Relaxed structures: Ti2Cl3I3

In Ti2Cl3I3, one I atom in 9 was replaced by Br or Te. All runs used one cell of 24 atoms, in which the atoms and the lattice relaxed.

Ti2Cl3I3 (P-62m), relaxed in r2SCAN+D3(BJ) (our DFT code):
{"group": "P-62m", "cell": {"a": 6.961, "c": 6.057}, "sites": [["Cl", "3f", 0, 0.2839, 0], ["I", "3g", 0, 0.6784, 0.5], ["Ti", "2e", 0, 0, 0.219]]}

Ti2Cl3I3 (P-62m), relaxed in rVV10 (our DFT code):
{"group": "P-62m", "cell": {"a": 6.902, "c": 6.089}, "sites": [["Cl", "3g", 0, 0.2897, 0.5], ["I", "3f", 0, 0.6707, 0], ["Ti", "2e", 0, 0, 0.2779]]}

Ti2Cl3I3 (P-62m), relaxed in r2SCAN+D3(BJ)-ATM (our DFT code):
{"group": "P-62m", "cell": {"a": 6.999, "c": 6.064}, "sites": [["Cl", "3g", 0, 0.7177, 0.5], ["I", "3f", 0, 0.32, 0], ["Ti", "2e", 0, 0, 0.2812]]}

Ti2Cl3I3 (P-62m), relaxed in HSE06+D3(BJ) (our DFT code):
{"group": "P-62m", "cell": {"a": 6.766, "c": 5.996}, "sites": [["Cl", "3g", 0, 0.291, 0.5], ["I", "3f", 0, 0.6728, 0], ["Ti", "2e", 0, 0, 0.2825]]}

Ti2Cl3I3 (P-62m), relaxed in vdW-DF-cx (SIESTA):
{"group": "P-62m", "cell": {"a": 6.865, "c": 6.028}, "sites": [["Cl", "3f", 0, 0.2888, 0], ["I", "3g", 0, 0.6713, 0.5], ["Ti", "2e", 0, 0, 0.2213]]}

Br substituting for I in Ti2Cl3I3 (P-62m), 1 in 9, relaxed in r2SCAN+D3(BJ) (our DFT code):
24
Lattice="3.442 -5.9617 -6.0395 -6.9305 -0.0401 -6.0266 3.5 5.9819 -6.0266" pbc="T T T"
Ti -0.007 0.013 -16.407
Cl -0.996 -1.7 -15.084
Cl 1.971 0.013 -15.084
Cl -0.991 1.717 -15.065
Ti 0.001 -0.002 -13.75
I -2.397 -4.039 -12.092
I 1.13 -1.957 -12.079
I 4.697 0.057 -12.092
I -2.225 -0.036 -12.031
I 1.144 1.908 -12.031
I -2.322 4.022 -12.045
Ti 0.028 -0.049 -10.344
Cl 2.463 -4.266 -9.093
Cl -4.946 -0.075 -9.066
Cl 2.538 4.246 -9.066
Cl -0.933 -1.778 -9.012
Cl 2.006 -0.081 -9.012
Cl -0.959 1.66 -9.027
Ti 0.024 -0.042 -7.694
Br 1.02 -1.766 -6.015
I -2.246 -0.024 -6.04
I 1.143 1.933 -6.04
Ti 0.011 -0.019 -4.367
Ti 0.001 -0.002 -1.715

Br substituting for I in Ti2Cl3I3 (P-62m), 1 in 9, relaxed in rVV10 (our DFT code):
24
Lattice="3.4106 -5.9074 -6.0733 -6.8735 -0.0438 -6.0599 3.4746 5.9307 -6.0599" pbc="T T T"
Ti -0.014 0.024 -16.514
Cl -1.018 -1.709 -15.169
Cl 1.989 0.027 -15.169
Cl -1.009 1.747 -15.146
Ti -0.003 0.006 -13.809
I -2.363 -3.952 -12.163
I 1.145 -1.983 -12.156
I 4.604 0.07 -12.163
I -2.259 -0.037 -12.093
I 1.161 1.938 -12.093
I -2.279 3.947 -12.104
Ti 0.029 -0.051 -10.421
Cl 2.422 -4.195 -9.153
Cl -0.935 -1.807 -9.064
Cl -4.865 -0.082 -9.112
Cl 2.032 -0.094 -9.064
Cl -0.966 1.672 -9.072
Cl 2.503 4.172 -9.112
Ti 0.031 -0.053 -7.717
I -2.274 -0.035 -6.075
I 1.168 1.952 -6.075
Br 1.045 -1.81 -6.045
Ti 0.016 -0.027 -4.411
Ti -0.002 0.003 -1.707

Br substituting for I in Ti2Cl3I3 (P-62m), 1 in 9, relaxed in HSE06+D3(BJ) (our DFT code):
24
Lattice="3.3499 -5.8022 -5.9816 -6.746 -0.0399 -5.9684 3.4076 5.8222 -5.9684" pbc="T T T"
Ti -0.01 0.017 -16.235
Cl -0.997 -1.691 -14.939
Cl 1.963 0.018 -14.939
Cl -0.991 1.716 -14.92
Ti -0.002 0.003 -13.629
I -2.323 -3.898 -11.978
I 1.116 -1.933 -11.966
I 4.538 0.063 -11.978
I -2.2 -0.033 -11.913
I 1.128 1.889 -11.913
I -2.245 3.888 -11.925
Ti 0.029 -0.051 -10.235
Cl 2.376 -4.116 -9.01
Cl -4.766 -0.074 -8.977
Cl 2.447 4.091 -8.977
Cl -0.929 -1.774 -8.926
Cl 2 -0.082 -8.926
Cl -0.952 1.65 -8.936
Ti 0.028 -0.048 -7.625
Br 1.016 -1.761 -5.957
I -2.219 -0.025 -5.982
I 1.131 1.909 -5.982
Ti 0.014 -0.024 -4.319
Ti 0.002 -0.004 -1.711

Br substituting for I in Ti2Cl3I3 (P-62m), 1 in 9, relaxed in vdW-DF-cx (SIESTA):
24
Lattice="3.4016 -5.8917 -6.0093 -6.8442 -0.0361 -5.9971 3.4534 5.9092 -5.9971" pbc="T T T"
Ti -0.007 0.013 -16.338
Cl -0.997 -1.709 -15.01
Cl 1.978 0.009 -15.01
Cl -0.994 1.722 -14.991
Ti 0.001 -0.001 -13.67
I -2.34 -3.951 -12.032
I 1.138 -1.971 -12.018
I -2.245 -0.036 -11.973
I 4.592 0.051 -12.032
I 1.154 1.926 -11.973
I -2.273 3.937 -11.986
Ti 0.025 -0.043 -10.308
Cl 2.42 -4.192 -9.05
Cl -0.936 -1.779 -8.968
Cl -4.854 -0.07 -9.021
Cl 2.009 -0.078 -8.968
Cl -0.964 1.669 -8.982
Cl 2.488 4.169 -9.021
Ti 0.023 -0.04 -7.639
Br 1.029 -1.783 -5.987
I -2.265 -0.023 -6.009
I 1.152 1.95 -6.009
Ti 0.012 -0.021 -4.363
Ti 0 0 -1.692

Te substituting for I in Ti2Cl3I3 (P-62m), 1 in 9, relaxed in r2SCAN+D3(BJ) (our DFT code):
24
Lattice="3.4945 -6.0526 -5.9641 -6.9525 0.0192 -5.9623 3.4596 6.0306 -5.9623" pbc="T T T"
Ti -0.001 0.002 -16.339
Cl -0.97 -1.678 -14.905
Cl 1.938 0.001 -14.905
Cl -0.971 1.681 -14.905
Ti -0.002 0.004 -13.47
I -2.328 -4.044 -11.911
I 1.143 -1.979 -11.935
I -2.3 0.002 -11.942
I 4.666 -0.006 -11.911
I 1.148 1.992 -11.942
I -2.349 4.068 -11.91
Ti -0.005 0.008 -10.385
Cl -0.978 -1.67 -8.965
Cl 1.935 0.012 -8.965
Cl -0.956 1.656 -8.974
Cl 2.542 -4.402 -8.92
Cl -5.013 0.026 -8.924
Cl 2.484 4.354 -8.924
Ti 0.046 -0.079 -7.429
Te 1.14 -1.975 -5.966
I -2.293 0.053 -5.963
I 1.1 2.012 -5.963
Ti 0.047 -0.081 -4.496
Ti -0.002 0.003 -1.547

Te substituting for I in Ti2Cl3I3 (P-62m), 1 in 9, relaxed in rVV10 (our DFT code):
24
Lattice="3.4647 -6.001 -6.0057 -6.8895 0.0222 -6.005 3.4256 5.9775 -6.005" pbc="T T T"
Ti -0.001 0.002 -16.452
Cl -0.986 -1.699 -15.007
Cl 1.965 0.004 -15.007
Cl -0.984 1.705 -15.006
Ti -0.003 0.005 -13.555
I -2.289 -3.965 -11.997
I 1.155 -2.001 -12.016
I -2.333 0.007 -12.027
I 4.578 0 -11.997
I 1.161 2.024 -12.027
I -2.307 3.996 -11.996
Ti -0.008 0.014 -10.468
Cl 2.498 -4.327 -8.987
Cl -0.994 -1.69 -9.031
Cl -4.92 0.03 -8.991
Cl 1.96 0.016 -9.031
Cl -0.969 1.679 -9.038
Cl 2.434 4.276 -8.991
Ti 0.051 -0.088 -7.476
Te 1.161 -2.01 -6.008
I -2.317 0.053 -6.006
I 1.112 2.033 -6.006
Ti 0.048 -0.083 -4.527
Ti -0.001 0.002 -1.565

Te substituting for I in Ti2Cl3I3 (P-62m), 1 in 9, relaxed in r2SCAN+D3(BJ)-ATM (our DFT code):
24
Lattice="3.5127 -6.0841 -5.982 -6.9851 0.02 -5.9788 3.4752 6.0593 -5.9788" pbc="T T T"
Ti 0.001 -0.002 -16.339
Cl -0.974 -1.693 -14.946
Cl 1.953 -0.003 -14.946
Cl -0.975 1.688 -14.946
Ti 0 0.001 -13.55
I 1.138 -1.971 -11.964
I -2.285 -0.001 -11.973
I 1.143 1.978 -11.973
I -2.348 -4.089 -11.949
I 4.716 -0.011 -11.949
I -2.372 4.108 -11.947
Ti -0.002 0.004 -10.372
Cl 2.556 -4.426 -8.956
Cl -0.983 -1.676 -8.981
Cl -5.038 0.029 -8.96
Cl 1.943 0.014 -8.981
Cl -0.959 1.66 -8.991
Cl 2.494 4.377 -8.96
Ti 0.046 -0.079 -7.458
Te 1.137 -1.97 -5.982
I -2.293 0.058 -5.981
I 1.097 2.015 -5.981
Ti 0.044 -0.076 -4.498
Ti 0 0 -1.601

Te substituting for I in Ti2Cl3I3 (P-62m), 1 in 9, relaxed in HSE06+D3(BJ) (our DFT code):
24
Lattice="3.3927 -5.8764 -5.8919 -6.753 0.0182 -5.8915 3.3607 5.8574 -5.8915" pbc="T T T"
Ti -0.005 0.008 -16.081
Cl -0.981 -1.682 -14.726
Cl 1.947 0.008 -14.726
Cl -0.98 1.697 -14.725
Ti -0.006 0.01 -13.366
I -2.254 -3.901 -11.779
I 1.122 -1.944 -11.79
I -2.263 0.005 -11.789
I 4.506 0.002 -11.779
I 1.127 1.962 -11.789
I -2.268 3.928 -11.771
Ti -0.002 0.004 -10.204
Cl 2.439 -4.224 -8.837
Cl -0.98 -1.678 -8.848
Cl -4.804 0.023 -8.83
Cl 1.944 0.01 -8.848
Cl -0.957 1.657 -8.844
Cl 2.382 4.172 -8.83
Ti 0.045 -0.078 -7.364
Te 1.125 -1.949 -5.894
I -2.267 0.052 -5.892
I 1.089 1.989 -5.892
Ti 0.043 -0.075 -4.415
Ti 0.002 -0.004 -1.592

Te substituting for I in Ti2Cl3I3 (P-62m), 1 in 9, relaxed in vdW-DF-cx (SIESTA):
24
Lattice="3.443 -5.9635 -5.9523 -6.8492 0.0188 -5.9499 3.4083 5.941 -5.9499" pbc="T T T"
Ti -0.002 0.003 -16.264
Cl -0.987 -1.693 -14.873
Cl 1.959 0.008 -14.873
Cl -0.982 1.7 -14.871
Ti -0.002 0.004 -13.477
I -2.288 -3.953 -11.895
I 1.143 -1.979 -11.906
I -2.298 0.009 -11.909
I 4.567 0.005 -11.895
I 1.141 1.995 -11.909
I -2.299 3.981 -11.887
Ti -0.001 0.002 -10.313
Cl 2.483 -4.3 -8.922
Cl -0.994 -1.689 -8.938
Cl -4.886 0.03 -8.917
Cl 1.959 0.016 -8.938
Cl -0.963 1.668 -8.938
Cl 2.417 4.246 -8.917
Ti 0.05 -0.086 -7.431
Te 1.155 -2 -5.956
I -2.3 0.053 -5.952
I 1.104 2.018 -5.952
Ti 0.051 -0.088 -4.471
Ti 0.001 -0.001 -1.598
